Relaxed structures: MgAl2Se4

In MgAl2Se4, every Mg atom was replaced by Ca or Cd. Each began in the structure of MgAl2Se4, and the atoms and the lattice relaxed within its symmetry.

MgAl2Se4 (I-4), relaxed in SOGGA (VASP):
{"group": "I-4", "cell": {"a": 5.707, "c": 10.601}, "sites": [["Al", "2b", 0, 0, 0.5], ["Al", "2d", 0, 0.5, 0.75], ["Mg", "2a", 0, 0, 0], ["Se", "8g", 0.2289, 0.2439, 0.3628]]}

MgAl2Se4 (I-4), relaxed in r2SCAN+D3(BJ) (our DFT code):
{"group": "I-4", "cell": {"a": 5.721, "c": 10.697}, "sites": [["Al", "2b", 0, 0, 0.5], ["Al", "2d", 0, 0.5, 0.75], ["Mg", "2a", 0, 0, 0], ["Se", "8g", 0.2342, 0.2391, 0.3658]]}

CaAl2Se4 (I-4), relaxed in r2SCAN (our DFT code):
{"group": "I-4", "cell": {"a": 6.576, "c": 8.651}, "sites": [["Al", "2b", 0, 0, 0.5], ["Al", "2d", 0, 0.5, 0.75], ["Ca", "2a", 0, 0, 0], ["Se", "8g", 0.2025, 0.7715, 0.6489]]}

CaAl2Se4 (I-4), relaxed in SOGGA (VASP) (doubtful: it relaxed to a cell whose proportions differ from the given one's by over 8%):
{"group": "I-4", "cell": {"a": 6.587, "c": 7.976}, "sites": [["Al", "2b", 0, 0, 0.5], ["Al", "2d", 0, 0.5, 0.75], ["Ca", "2a", 0, 0, 0], ["Se", "8g", 0.209, 0.78, 0.663]]}

CaAl2Se4 (I-4), relaxed in r2SCAN+D3(BJ) (our DFT code):
{"group": "I-4", "cell": {"a": 6.566, "c": 8.368}, "sites": [["Al", "2b", 0, 0, 0.5], ["Al", "2d", 0, 0.5, 0.75], ["Ca", "2a", 0, 0, 0], ["Se", "8g", 0.205, 0.7747, 0.6534]]}

CaAl2Se4 (I-4), relaxed in HSE06 (our DFT code):
{"group": "I-4", "cell": {"a": 6.561, "c": 8.769}, "sites": [["Al", "2b", 0, 0, 0.5], ["Al", "2d", 0, 0.5, 0.75], ["Ca", "2a", 0, 0, 0], ["Se", "8g", 0.2019, 0.7708, 0.6479]]}

CdAl2Se4 (I-4), relaxed in SOGGA (VASP):
{"group": "I-4", "cell": {"a": 5.715, "c": 10.681}, "sites": [["Al", "2b", 0, 0, 0.5], ["Al", "2d", 0, 0.5, 0.75], ["Cd", "2a", 0, 0, 0], ["Se", "8g", 0.2235, 0.2413, 0.3601]]}

CdAl2Se4 (I-4), relaxed in HSE06 (our DFT code):
{"group": "I-4", "cell": {"a": 5.832, "c": 10.785}, "sites": [["Al", "2b", 0, 0, 0.5], ["Al", "2d", 0, 0.5, 0.75], ["Cd", "2a", 0, 0, 0], ["Se", "8g", 0.2298, 0.7683, 0.636]]}

CdAl2Se4 (I-4), held on the lattice of MgAl2Se4, relaxed in r2SCAN (our DFT code):
{"group": "I-4", "cell": {"a": 5.77, "c": 10.75}, "sites": [["Al", "2b", 0, 0, 0.5], ["Al", "2d", 0, 0.5, 0.75], ["Cd", "2a", 0, 0, 0], ["Se", "8g", 0.2285, 0.2334, 0.3627]]}

CdAl2Se4 (I-4), held on the lattice of MgAl2Se4, relaxed in PBEsol (our DFT code):
{"group": "I-4", "cell": {"a": 5.727, "c": 10.657}, "sites": [["Al", "2b", 0, 0, 0.5], ["Al", "2d", 0, 0.5, 0.75], ["Cd", "2a", 0, 0, 0], ["Se", "8g", 0.2245, 0.2405, 0.3604]]}

CdAl2Se4 (I-4), held on the lattice of MgAl2Se4, relaxed in SOGGA (VASP):
{"group": "I-4", "cell": {"a": 5.706, "c": 10.602}, "sites": [["Al", "2b", 0, 0, 0.5], ["Al", "2d", 0, 0.5, 0.75], ["Cd", "2a", 0, 0, 0], ["Se", "8g", 0.2225, 0.2424, 0.3593]]}

CdAl2Se4 (I-4), held on the lattice of MgAl2Se4, relaxed in HSE06 (our DFT code):
{"group": "I-4", "cell": {"a": 5.782, "c": 10.742}, "sites": [["Al", "2b", 0, 0, 0.5], ["Al", "2d", 0, 0.5, 0.75], ["Cd", "2a", 0, 0, 0], ["Se", "8g", 0.2293, 0.2326, 0.3629]]}
